Relaxed structures: Fe2CoNi

In Fe2CoNi, every Ni atom was replaced by Pd or Pt. Each began in the structure of Fe2CoNi, and the atoms and the lattice relaxed within its symmetry.

Fe2CoPt (P-6m2), held on the lattice of Fe2CoNi, spin-polarized, relaxed in PBEsol (VASP):
{"group": "P-6m2", "cell": {"a": 2.453, "c": 8.113}, "sites": [["Co", "1b", 0, 0, 0.5], ["Fe", "2h", "1/3", "2/3", 0.2664], ["Pt", "1a", 0, 0, 0]]}
